Relaxed structures: GeSi10C5

Hydrostatic pressure was applied to GeSi10C5. The atoms and the lattice relaxed at each pressure.

GeSi10C5 (P3m1), unstable to distortion according to a learned potential, relaxed in PBEsol (GPAW):
{"group": "P3m1", "cell": {"a": 3.374, "c": 23.188}, "sites": [["C", "1b", "1/3", "2/3", 0.1282], ["C", "1b", "1/3", "2/3", 0.5147], ["C", "1b", "1/3", "2/3", 0.581], ["C", "1c", "2/3", "1/3", 0.2341], ["C", "1c", "2/3", "1/3", 0.4951], ["Ge", "1b", "1/3", "2/3", 0.2622], ["Si", "1b", "1/3", "2/3", 0.046], ["Si", "1b", "1/3", "2/3", 0.3658], ["Si", "1b", "1/3", "2/3", 0.7525], ["Si", "1b", "1/3", "2/3", 0.8521], ["Si", "1c", "2/3", "1/3", 0.1524], ["Si", "1c", "2/3", "1/3", 0.4147], ["Si", "1c", "2/3", "1/3", 0.5996], ["Si", "1c", "2/3", "1/3", 0.7034], ["Si", "1c", "2/3", "1/3", 0.8995], ["Si", "1c", "2/3", "1/3", 0.9987]]}

GeSi10C5 (P3m1), at 4 GPa, relaxed in r2SCAN (VASP):
{"group": "P3m1", "cell": {"a": 2.878, "c": 27.665}, "sites": [["C", "1b", "1/3", "2/3", 0.1396], ["C", "1b", "1/3", "2/3", 0.513], ["C", "1b", "1/3", "2/3", 0.5694], ["C", "1c", "2/3", "1/3", 0.2308], ["C", "1c", "2/3", "1/3", 0.494], ["Ge", "1b", "1/3", "2/3", 0.2617], ["Si", "1b", "1/3", "2/3", 0.0724], ["Si", "1b", "1/3", "2/3", 0.3503], ["Si", "1b", "1/3", "2/3", 0.7513], ["Si", "1b", "1/3", "2/3", 0.8412], ["Si", "1c", "2/3", "1/3", 0.0007], ["Si", "1c", "2/3", "1/3", 0.1645], ["Si", "1c", "2/3", "1/3", 0.4247], ["Si", "1c", "2/3", "1/3", 0.5949], ["Si", "1c", "2/3", "1/3", 0.6798], ["Si", "1c", "2/3", "1/3", 0.9117]]}

GeSi10C5 (P3m1), at 4 GPa, relaxed in PBEsol (GPAW):
{"group": "P3m1", "cell": {"a": 2.865, "c": 27.849}, "sites": [["C", "1b", "1/3", "2/3", 0.1379], ["C", "1b", "1/3", "2/3", 0.514], ["C", "1b", "1/3", "2/3", 0.5696], ["C", "1c", "2/3", "1/3", 0.2294], ["C", "1c", "2/3", "1/3", 0.4956], ["Ge", "1b", "1/3", "2/3", 0.262], ["Si", "1b", "1/3", "2/3", 0.0712], ["Si", "1b", "1/3", "2/3", 0.3505], ["Si", "1b", "1/3", "2/3", 0.7522], ["Si", "1b", "1/3", "2/3", 0.8407], ["Si", "1c", "2/3", "1/3", 0.1635], ["Si", "1c", "2/3", "1/3", 0.4265], ["Si", "1c", "2/3", "1/3", 0.596], ["Si", "1c", "2/3", "1/3", 0.6805], ["Si", "1c", "2/3", "1/3", 0.9113], ["Si", "1c", "2/3", "1/3", 0.9991]]}

GeSi10C5 (P3m1), at 8 GPa, relaxed in r2SCAN (VASP):
{"group": "P3m1", "cell": {"a": 2.85, "c": 27.415}, "sites": [["C", "1b", "1/3", "2/3", 0.1389], ["C", "1b", "1/3", "2/3", 0.5128], ["C", "1b", "1/3", "2/3", 0.5695], ["C", "1c", "2/3", "1/3", 0.2308], ["C", "1c", "2/3", "1/3", 0.4939], ["Ge", "1b", "1/3", "2/3", 0.2625], ["Si", "1b", "1/3", "2/3", 0.0715], ["Si", "1b", "1/3", "2/3", 0.3509], ["Si", "1b", "1/3", "2/3", 0.7519], ["Si", "1b", "1/3", "2/3", 0.841], ["Si", "1c", "2/3", "1/3", 0.0001], ["Si", "1c", "2/3", "1/3", 0.1642], ["Si", "1c", "2/3", "1/3", 0.4244], ["Si", "1c", "2/3", "1/3", 0.5955], ["Si", "1c", "2/3", "1/3", 0.6804], ["Si", "1c", "2/3", "1/3", 0.9116]]}

GeSi10C5 (P3m1), at 8 GPa, relaxed in PBEsol (GPAW):
{"group": "P3m1", "cell": {"a": 2.838, "c": 27.622}, "sites": [["C", "1b", "1/3", "2/3", 0.1374], ["C", "1b", "1/3", "2/3", 0.5138], ["C", "1b", "1/3", "2/3", 0.5696], ["C", "1c", "2/3", "1/3", 0.2294], ["C", "1c", "2/3", "1/3", 0.4956], ["Ge", "1b", "1/3", "2/3", 0.2626], ["Si", "1b", "1/3", "2/3", 0.0706], ["Si", "1b", "1/3", "2/3", 0.3508], ["Si", "1b", "1/3", "2/3", 0.7527], ["Si", "1b", "1/3", "2/3", 0.8405], ["Si", "1c", "2/3", "1/3", 0.1634], ["Si", "1c", "2/3", "1/3", 0.4262], ["Si", "1c", "2/3", "1/3", 0.5966], ["Si", "1c", "2/3", "1/3", 0.6809], ["Si", "1c", "2/3", "1/3", 0.9113], ["Si", "1c", "2/3", "1/3", 0.9987]]}

GeSi10C5 (P3m1), at 12 GPa, relaxed in r2SCAN (VASP):
{"group": "P3m1", "cell": {"a": 2.825, "c": 27.222}, "sites": [["C", "1b", "1/3", "2/3", 0.1382], ["C", "1b", "1/3", "2/3", 0.5128], ["C", "1b", "1/3", "2/3", 0.5697], ["C", "1c", "2/3", "1/3", 0.2306], ["C", "1c", "2/3", "1/3", 0.494], ["Ge", "1b", "1/3", "2/3", 0.2631], ["Si", "1b", "1/3", "2/3", 0.0708], ["Si", "1b", "1/3", "2/3", 0.3514], ["Si", "1b", "1/3", "2/3", 0.7524], ["Si", "1b", "1/3", "2/3", 0.8409], ["Si", "1c", "2/3", "1/3", 0.1639], ["Si", "1c", "2/3", "1/3", 0.4242], ["Si", "1c", "2/3", "1/3", 0.5961], ["Si", "1c", "2/3", "1/3", 0.681], ["Si", "1c", "2/3", "1/3", 0.9115], ["Si", "1c", "2/3", "1/3", 0.9994]]}

GeSi10C5 (P3m1), at 12 GPa, relaxed in PBEsol (GPAW):
{"group": "P3m1", "cell": {"a": 2.811, "c": 27.438}, "sites": [["C", "1b", "1/3", "2/3", 0.1367], ["C", "1b", "1/3", "2/3", 0.5138], ["C", "1b", "1/3", "2/3", 0.5697], ["C", "1c", "2/3", "1/3", 0.2293], ["C", "1c", "2/3", "1/3", 0.4956], ["Ge", "1b", "1/3", "2/3", 0.2631], ["Si", "1b", "1/3", "2/3", 0.07], ["Si", "1b", "1/3", "2/3", 0.3511], ["Si", "1b", "1/3", "2/3", 0.7531], ["Si", "1b", "1/3", "2/3", 0.8404], ["Si", "1c", "2/3", "1/3", 0.1631], ["Si", "1c", "2/3", "1/3", 0.426], ["Si", "1c", "2/3", "1/3", 0.5972], ["Si", "1c", "2/3", "1/3", 0.6815], ["Si", "1c", "2/3", "1/3", 0.9113], ["Si", "1c", "2/3", "1/3", 0.9982]]}

GeSi10C5 (P3m1), at 16 GPa, relaxed in r2SCAN (VASP):
{"group": "P3m1", "cell": {"a": 2.801, "c": 27.039}, "sites": [["C", "1b", "1/3", "2/3", 0.1376], ["C", "1b", "1/3", "2/3", 0.5129], ["C", "1b", "1/3", "2/3", 0.57], ["C", "1c", "2/3", "1/3", 0.2304], ["C", "1c", "2/3", "1/3", 0.4942], ["Ge", "1b", "1/3", "2/3", 0.2634], ["Si", "1b", "1/3", "2/3", 0.0701], ["Si", "1b", "1/3", "2/3", 0.3515], ["Si", "1b", "1/3", "2/3", 0.7528], ["Si", "1b", "1/3", "2/3", 0.8408], ["Si", "1c", "2/3", "1/3", 0.1636], ["Si", "1c", "2/3", "1/3", 0.4242], ["Si", "1c", "2/3", "1/3", 0.5967], ["Si", "1c", "2/3", "1/3", 0.6815], ["Si", "1c", "2/3", "1/3", 0.9113], ["Si", "1c", "2/3", "1/3", 0.9989]]}

GeSi10C5 (P3m1), at 16 GPa, relaxed in PBEsol (GPAW):
{"group": "P3m1", "cell": {"a": 2.782, "c": 27.359}, "sites": [["C", "1b", "1/3", "2/3", 0.1354], ["C", "1b", "1/3", "2/3", 0.5143], ["C", "1b", "1/3", "2/3", 0.5701], ["C", "1c", "2/3", "1/3", 0.2283], ["C", "1c", "2/3", "1/3", 0.4962], ["Ge", "1b", "1/3", "2/3", 0.2636], ["Si", "1b", "1/3", "2/3", 0.0689], ["Si", "1b", "1/3", "2/3", 0.3514], ["Si", "1b", "1/3", "2/3", 0.7537], ["Si", "1b", "1/3", "2/3", 0.8403], ["Si", "1c", "2/3", "1/3", 0.1623], ["Si", "1c", "2/3", "1/3", 0.4267], ["Si", "1c", "2/3", "1/3", 0.5983], ["Si", "1c", "2/3", "1/3", 0.6822], ["Si", "1c", "2/3", "1/3", 0.911], ["Si", "1c", "2/3", "1/3", 0.9972]]}
